Relaxed structures: WVSe4

In WVSe4, one W atom in 4 was replaced by Sc or Nb. All runs used one cell of 24 atoms, in which the atoms and the lattice relaxed.

Sc substituting for W in WVSe4 (P-6m2), 1 in 4, spin-polarized, relaxed in PBE+D3(BJ) (VASP):
{"group": "P-6m2", "cell": {"a": 6.67, "c": 12.453}, "sites": [["Sc", "1b", 0, 0, 0.5], ["Se", "2g", 0, 0, 0.1268], ["Se", "2h", "1/3", "2/3", 0.3729], ["Se", "6n", 0.0004, 0.5002, 0.127], ["Se", "6n", 0.3395, 0.1698, 0.3614], ["V", "1c", "1/3", "2/3", 0], ["V", "3j", 0.3334, 0.1667, 0], ["W", "3k", 0.509, 0.0179, 0.5]]}

Nb substituting for W in WVSe4 (P-6m2), 1 in 4, spin-polarized, relaxed in PBE+D3(BJ) (VASP):
{"group": "P-6m2", "cell": {"a": 6.614, "c": 12.453}, "sites": [["Nb", "1b", 0, 0, 0.5], ["Se", "2g", 0, 0, 0.1275], ["Se", "2h", "1/3", "2/3", 0.3667], ["Se", "6n", 0.0001, 0.5, 0.1275], ["Se", "6n", 0.337, 0.1685, 0.3641], ["V", "1c", "1/3", "2/3", 0], ["V", "3j", 0.3333, "1/6", 0], ["W", "3k", 0.5013, 0.0026, 0.5]]}
